Relaxed structures: Hf2ZrSe6

Sheets with different numbers of (001) layers were taken from layered Hf2ZrSe6, stacked as in the bulk. Indices refer to the conventional cell of the ordered crystal (C2/m). On the hexagonal axes of the simpler crystal in which Zr and Hf aren't told apart, (001) is of the type {0001}. Each sheet stands free in vacuum, and its atoms and in-plane lattice relaxed.

Hf2ZrSe6 (C2/m), relaxed in PBE+D3(BJ) (GPAW):
{"group": "C2/m", "cell": {"a": 19.33, "b": 3.727, "c": 6.062, "beta": 90.04}, "sites": [["Hf", "4i", 0.1667, 0.5, 0], ["Se", "4i", 0.0563, 0.5, 0.2631], ["Se", "4i", 0.1117, 0, 0.7377], ["Se", "4i", 0.2222, 0, 0.2615], ["Zr", "2a", 0, 0, 0]]}

A sheet of Hf2ZrSe6 (C2/m), 2 layers, relaxed in PBE+D3(BJ) (GPAW):
18
Lattice="9.8632 0 0 -0.707 3.6671 0 0 0 22.2579" pbc="T T F"
Se 2.124 0.409 6.494
Se 8.44 1.627 6.493
Se 4.932 2.853 6.497
Zr 9.861 0 8.091
Hf 6.337 1.222 8.085
Hf 2.817 2.445 8.083
Se 4.223 0.814 9.667
Se 0.716 2.04 9.68
Se 7.027 3.257 9.675
Se 2.125 0.41 12.583
Se 8.436 1.626 12.578
Se 4.929 2.852 12.59
Hf 6.335 1.221 14.175
Hf 2.815 2.444 14.173
Zr 9.154 3.667 14.167
Se 4.22 0.814 15.761
Se 0.712 2.039 15.765
Se 7.028 3.257 15.764
